Relaxed structures: ZnGa2SnN4

In ZnGa2SnN4, every Sn atom was replaced by Si, Ge or Pb. Each began in the structure of ZnGa2SnN4, and the atoms and the lattice relaxed within its symmetry.

ZnGa2SnN4 (Pmm2), relaxed in optPBE-vdW (VASP):
{"group": "Pmm2", "cell": {"a": 3.326, "b": 6.646, "c": 4.704}, "sites": [["Ga", "2g", 0, 0.2336, 0.9989], ["N", "1a", 0, 0, 0.2395], ["N", "1b", 0, 0.5, 0.2316], ["N", "2h", 0.5, 0.2469, 0.7668], ["Sn", "1d", 0.5, 0.5, 0.5087], ["Zn", "1c", 0.5, 0, 0.4888]]}

ZnGa2SnN4 (Pmm2), relaxed in LDA (CP2K):
{"group": "Pmm2", "cell": {"a": 3.256, "b": 6.497, "c": 4.587}, "sites": [["Ga", "2g", 0, 0.2338, 0.9985], ["N", "1a", 0, 0, 0.2421], ["N", "1b", 0, 0.5, 0.235], ["N", "2h", 0.5, 0.2482, 0.7641], ["Sn", "1d", 0.5, 0.5, 0.5077], ["Zn", "1c", 0.5, 0, 0.49]]}

ZnGa2SiN4 (Pmm2), relaxed in r2SCAN (our DFT code):
{"group": "Pmm2", "cell": {"a": 3.101, "b": 6.351, "c": 4.425}, "sites": [["Ga", "2g", 0, 0.2484, 0.9979], ["N", "1a", 0, 0, 0.2205], ["N", "1b", 0, 0.5, 0.2932], ["N", "2h", 0.5, 0.2778, 0.7403], ["Si", "1d", 0.5, 0.5, 0.5169], ["Zn", "1c", 0.5, 0, 0.4931]]}

ZnGa2SiN4 (Pmm2), relaxed in PBEsol (our DFT code):
{"group": "Pmm2", "cell": {"a": 3.102, "b": 6.338, "c": 4.426}, "sites": [["Ga", "2g", 0, 0.2483, 0.9979], ["N", "1a", 0, 0, 0.2229], ["N", "1b", 0, 0.5, 0.2922], ["N", "2h", 0.5, 0.2764, 0.7399], ["Si", "1d", 0.5, 0.5, 0.5161], ["Zn", "1c", 0.5, 0, 0.4932]]}

ZnGa2SiN4 (Pmm2), relaxed in optPBE-vdW (VASP):
{"group": "Pmm2", "cell": {"a": 3.14, "b": 6.431, "c": 4.487}, "sites": [["Ga", "2g", 0, 0.2486, 0.9977], ["N", "1a", 0, 0, 0.2199], ["N", "1b", 0, 0.5, 0.2951], ["N", "2h", 0.5, 0.2783, 0.7399], ["Si", "1d", 0.5, 0.5, 0.5179], ["Zn", "1c", 0.5, 0, 0.4919]]}

ZnGa2SiN4 (Pmm2), relaxed in LDA (CP2K):
{"group": "Pmm2", "cell": {"a": 3.086, "b": 6.302, "c": 4.4}, "sites": [["Ga", "2g", 0, 0.2484, 0.9979], ["N", "1a", 0, 0, 0.2239], ["N", "1b", 0, 0.5, 0.2929], ["N", "2h", 0.5, 0.2766, 0.7389], ["Si", "1d", 0.5, 0.5, 0.5161], ["Zn", "1c", 0.5, 0, 0.4936]]}

ZnGa2GeN4 (Pmm2), relaxed in r2SCAN (our DFT code):
{"group": "Pmm2", "cell": {"a": 3.17, "b": 6.416, "c": 4.499}, "sites": [["Ga", "2g", 0, 0.2435, 0.9985], ["Ge", "1d", 0.5, 0.5, 0.5141], ["N", "1a", 0, 0, 0.2273], ["N", "1b", 0, 0.5, 0.2699], ["N", "2h", 0.5, 0.2662, 0.7506], ["Zn", "1c", 0.5, 0, 0.4905]]}

ZnGa2GeN4 (Pmm2), relaxed in PBEsol (our DFT code):
{"group": "Pmm2", "cell": {"a": 3.171, "b": 6.406, "c": 4.498}, "sites": [["Ga", "2g", 0, 0.2433, 0.9986], ["Ge", "1d", 0.5, 0.5, 0.5137], ["N", "1a", 0, 0, 0.2296], ["N", "1b", 0, 0.5, 0.2685], ["N", "2h", 0.5, 0.2648, 0.7502], ["Zn", "1c", 0.5, 0, 0.4906]]}

ZnGa2GeN4 (Pmm2), relaxed in optPBE-vdW (VASP):
{"group": "Pmm2", "cell": {"a": 3.217, "b": 6.503, "c": 4.565}, "sites": [["Ga", "2g", 0, 0.2434, 0.9985], ["Ge", "1d", 0.5, 0.5, 0.5153], ["N", "1a", 0, 0, 0.2271], ["N", "1b", 0, 0.5, 0.2699], ["N", "2h", 0.5, 0.2657, 0.7508], ["Zn", "1c", 0.5, 0, 0.4891]]}

ZnGa2GeN4 (Pmm2), relaxed in LDA (CP2K):
{"group": "Pmm2", "cell": {"a": 3.147, "b": 6.361, "c": 4.466}, "sites": [["Ga", "2g", 0, 0.2439, 0.9984], ["Ge", "1d", 0.5, 0.5, 0.5143], ["N", "1a", 0, 0, 0.2298], ["N", "1b", 0, 0.5, 0.2717], ["N", "2h", 0.5, 0.2663, 0.748], ["Zn", "1c", 0.5, 0, 0.4914]]}

ZnGa2PbN4 (Pmm2), relaxed in PBEsol (our DFT code):
{"group": "Pmm2", "cell": {"a": 3.318, "b": 6.626, "c": 4.691}, "sites": [["Ga", "2g", 0, 0.2297, 0.0006], ["N", "1a", 0, 0, 0.2464], ["N", "1b", 0, 0.5, 0.205], ["N", "2h", 0.5, 0.2339, 0.7745], ["Pb", "1d", 0.5, 0.5, 0.5093], ["Zn", "1c", 0.5, 0, 0.4889]]}

ZnGa2PbN4 (Pmm2), relaxed in optPBE-vdW (VASP):
{"group": "Pmm2", "cell": {"a": 3.37, "b": 6.733, "c": 4.777}, "sites": [["Ga", "2g", 0, 0.2298, 0.0008], ["N", "1a", 0, 0, 0.2442], ["N", "1b", 0, 0.5, 0.205], ["N", "2h", 0.5, 0.2338, 0.7756], ["Pb", "1d", 0.5, 0.5, 0.5099], ["Zn", "1c", 0.5, 0, 0.4881]]}

ZnGa2PbN4 (Pmm2), relaxed in LDA (CP2K):
{"group": "Pmm2", "cell": {"a": 3.292, "b": 6.567, "c": 4.636}, "sites": [["Ga", "2g", 0, 0.2307, 0.9999], ["N", "1a", 0, 0, 0.2459], ["N", "1b", 0, 0.5, 0.2147], ["N", "2h", 0.5, 0.2381, 0.7709], ["Pb", "1d", 0.5, 0.5, 0.5084], ["Zn", "1c", 0.5, 0, 0.4895]]}

ZnGa2GeN4 (Pmm2), held on the lattice of ZnGa2SnN4, relaxed in r2SCAN (our DFT code):
{"group": "Pmm2", "cell": {"a": 3.281, "b": 6.549, "c": 4.633}, "sites": [["Ga", "2g", 0, 0.2437, 0.9974], ["Ge", "1d", 0.5, 0.5, 0.5189], ["N", "1a", 0, 0, 0.2236], ["N", "1b", 0, 0.5, 0.2753], ["N", "2h", 0.5, 0.2668, 0.7529], ["Zn", "1c", 0.5, 0, 0.4816]]}

ZnGa2GeN4 (Pmm2), held on the lattice of ZnGa2SnN4, relaxed in PBEsol (our DFT code):
{"group": "Pmm2", "cell": {"a": 3.278, "b": 6.543, "c": 4.629}, "sites": [["Ga", "2g", 0, 0.2435, 0.9977], ["Ge", "1d", 0.5, 0.5, 0.5182], ["N", "1a", 0, 0, 0.226], ["N", "1b", 0, 0.5, 0.2737], ["N", "2h", 0.5, 0.2653, 0.7522], ["Zn", "1c", 0.5, 0, 0.4823]]}

ZnGa2GeN4 (Pmm2), held on the lattice of ZnGa2SnN4, relaxed in optPBE-vdW (VASP):
{"group": "Pmm2", "cell": {"a": 3.326, "b": 6.646, "c": 4.704}, "sites": [["Ga", "2g", 0, 0.2438, 0.9977], ["Ge", "1d", 0.5, 0.5, 0.5198], ["N", "1a", 0, 0, 0.2236], ["N", "1b", 0, 0.5, 0.2746], ["N", "2h", 0.5, 0.2661, 0.7527], ["Zn", "1c", 0.5, 0, 0.4812]]}

ZnGa2GeN4 (Pmm2), held on the lattice of ZnGa2SnN4, relaxed in LDA (CP2K):
{"group": "Pmm2", "cell": {"a": 3.256, "b": 6.497, "c": 4.587}, "sites": [["Ga", "2g", 0, 0.244, 0.9975], ["Ge", "1d", 0.5, 0.5, 0.5187], ["N", "1a", 0, 0, 0.2267], ["N", "1b", 0, 0.5, 0.2761], ["N", "2h", 0.5, 0.2666, 0.7502], ["Zn", "1c", 0.5, 0, 0.4831]]}
